Relaxed structures: BaIn2O4

In BaIn2O4, one O atom in 16 was replaced by N, F or P. All runs used one cell of 28 atoms, in which the atoms and the lattice relaxed.

BaIn2O4 (started in I41/amd), relaxed in PBEsol (VASP):
{"group": "Fd-3m", "origin": 2, "cell": {"a": 9.638}, "sites": [["Ba", "8b", 0.125, 0.125, 0.625], ["In", "16c", 0, 0, 0], ["O", "32e", 0.021, 0.021, 0.229]]}

N substituting for O in BaIn2O4 (I41/amd), 1 in 16, spin-polarized, relaxed in r2SCAN (VASP):
28
Lattice="4.8299 -0.0274 4.8299 4.8536 0 -4.8536 -0.0275 9.6858 -0.0275" pbc="T T T"
In 3.607 8.449 -3.639
O 3.429 6.235 -3.412
Ba 2.421 2.415 -2.433
O 6.216 1.429 -1.468
O 1.442 6.235 -1.425
O 3.418 8.27 -1.436
In 6.033 3.624 -1.246
In 3.633 6.04 -1.221
In 1.214 8.449 -1.246
O 3.832 3.841 -1.022
O 5.848 5.835 -1.026
Ba 4.875 -0.002 0.021
O 8.663 0.974 0.961
O 5.826 3.813 0.973
O 3.828 5.835 0.995
O 0.984 8.682 0.984
In 1.18 1.217 1.18
In 3.607 3.624 1.179
In 6.048 6.011 1.194
O 3.386 1.429 1.363
O 1.396 3.437 1.396
O 6.24 8.206 1.386
Ba 2.396 7.261 2.396
O 3.393 3.399 3.393
In 3.582 1.211 3.582
O 5.815 0.974 3.81
N 3.834 8.689 3.834
Ba 4.808 4.823 4.808

N substituting for O in BaIn2O4 (I41/amd), 1 in 16, spin-polarized, relaxed in PBEsol (VASP):
28
Lattice="4.8152 -0.0234 4.8152 4.8349 0 -4.8349 -0.0234 9.6534 -0.0234" pbc="T T T"
In 3.596 8.418 -3.628
O 3.412 6.206 -3.413
O 6.196 1.42 -1.444
O 1.422 6.206 -1.423
O 3.404 8.242 -1.431
In 6.014 3.614 -1.239
In 3.613 6.018 -1.222
In 1.207 8.418 -1.239
O 3.811 3.819 -1.024
O 5.828 5.825 -1.036
Ba 4.844 -0.005 0.009
O 8.639 0.981 0.979
O 5.81 3.804 0.975
O 3.799 5.825 0.993
O 1 8.64 1
In 1.186 1.208 1.186
In 3.596 3.614 1.179
In 6.021 5.999 1.186
O 3.39 1.42 1.361
O 1.391 3.424 1.391
O 6.209 8.192 1.374
Ba 7.221 2.385 2.386
Ba 2.416 7.253 2.416
O 3.394 3.395 3.394
In 3.578 1.208 3.578
O 5.814 0.981 3.804
N 3.833 8.673 3.833
Ba 4.802 4.808 4.802

F substituting for O in BaIn2O4 (I41/amd), 1 in 16, relaxed in r2SCAN (VASP):
28
Lattice="4.7989 -0.113 4.7989 4.8683 0 -4.8683 -0.1117 9.8385 -0.1117" pbc="T T T"
In 3.599 8.595 -3.587
O 3.491 6.404 -3.376
Ba 2.419 2.415 -2.449
O 6.102 1.455 -1.601
O 1.492 6.404 -1.377
O 3.486 8.444 -1.382
In 5.955 3.674 -1.331
In 1.281 8.595 -1.269
In 3.664 6.156 -1.204
O 3.777 3.939 -1.091
O 5.87 5.878 -1.028
Ba 5.024 0.057 0.156
O 8.46 0.778 0.73
O 5.807 3.798 0.939
O 0.867 8.907 0.867
O 3.84 5.878 1.002
In 1.063 1.277 1.063
In 3.537 3.674 1.087
O 3.267 1.455 1.234
In 6.053 6.018 1.185
O 1.276 3.501 1.276
O 6.22 8.221 1.352
Ba 2.18 7.255 2.18
O 3.286 3.452 3.286
In 3.452 1.316 3.452
O 5.599 0.778 3.592
F 3.817 8.108 3.817
Ba 4.674 4.918 4.674

F substituting for O in BaIn2O4 (I41/amd), 1 in 16, relaxed in PBEsol (VASP):
28
Lattice="4.8113 -0.0713 4.8113 4.8675 0 -4.8675 -0.0705 9.7355 -0.0705" pbc="T T T"
In 3.613 8.511 -3.567
O 3.455 6.319 -3.428
O 6.205 1.406 -1.524
O 1.44 6.319 -1.412
O 3.489 8.324 -1.379
In 6 3.632 -1.29
In 1.301 8.511 -1.255
In 3.643 6.065 -1.225
O 3.797 3.855 -1.07
O 5.85 5.842 -1.043
Ba 4.964 0.036 0.097
O 8.564 0.861 0.835
O 0.882 8.722 0.882
O 5.821 3.785 0.954
O 3.825 5.842 0.983
In 1.135 1.229 1.135
In 3.578 3.632 1.132
In 6.04 6 1.173
O 3.344 1.406 1.338
O 1.341 3.444 1.341
O 6.24 8.216 1.373
Ba 2.252 7.198 2.252
Ba 7.225 2.326 2.358
O 3.345 3.462 3.345
In 3.541 1.308 3.541
O 5.702 0.861 3.697
F 3.728 8.473 3.728
Ba 4.761 4.848 4.761

P substituting for O in BaIn2O4 (I41/amd), 1 in 16, spin-polarized, relaxed in r2SCAN (VASP):
28
Lattice="4.7821 -0.0138 4.7821 4.9071 0 -4.9071 -0.0145 9.8045 -0.0145" pbc="T T T"
In 3.695 8.59 -3.551
O 3.724 6.328 -3.224
Ba 2.595 2.404 -2.312
O 6.028 1.554 -1.677
In 6.038 3.686 -1.289
O 3.569 8.474 -1.338
O 1.683 6.328 -1.183
In 1.356 8.59 -1.212
In 3.841 6.188 -1.066
O 3.91 4.012 -0.997
O 6.079 5.887 -0.871
Ba 5.046 0.068 0.139
O 8.543 1.004 0.758
O 5.924 3.802 1.017
O 0.969 8.921 0.969
In 1.054 1.347 1.054
O 3.23 1.554 1.121
In 3.618 3.686 1.131
O 4.036 5.887 1.171
O 1.321 3.777 1.321
In 6.223 6.041 1.316
O 6.359 8.226 1.451
Ba 1.796 6.72 1.796
O 3.305 3.337 3.305
In 3.404 1.216 3.404
P 3.541 8.494 3.541
O 5.665 1.004 3.636
Ba 4.489 5.058 4.489

P substituting for O in BaIn2O4 (I41/amd), 1 in 16, spin-polarized, relaxed in PBEsol (VASP):
28
Lattice="4.7684 0.0093 4.7684 4.8612 0 -4.8612 0.0091 9.7869 0.0091" pbc="T T T"
In 3.698 8.591 -3.509
O 3.707 6.322 -3.194
Ba 2.576 2.412 -2.285
O 5.992 1.557 -1.618
O 3.555 8.46 -1.307
In 6.013 3.688 -1.247
O 1.668 6.322 -1.154
In 1.353 8.591 -1.163
O 3.885 4.015 -0.976
In 3.828 6.188 -1.033
O 6.065 5.901 -0.838
Ba 4.988 0.065 0.127
O 8.503 1.031 0.808
O 5.907 3.818 1.046
O 1.023 8.916 1.023
In 1.07 1.362 1.07
O 3.243 1.557 1.131
In 3.615 3.688 1.152
O 4.023 5.901 1.203
O 1.321 3.781 1.321
In 6.205 6.057 1.343
O 6.332 8.253 1.47
Ba 1.771 6.676 1.771
O 3.318 3.333 3.318
In 3.414 1.203 3.414
P 3.514 8.45 3.514
O 5.669 1.031 3.642
Ba 4.471 5.075 4.471
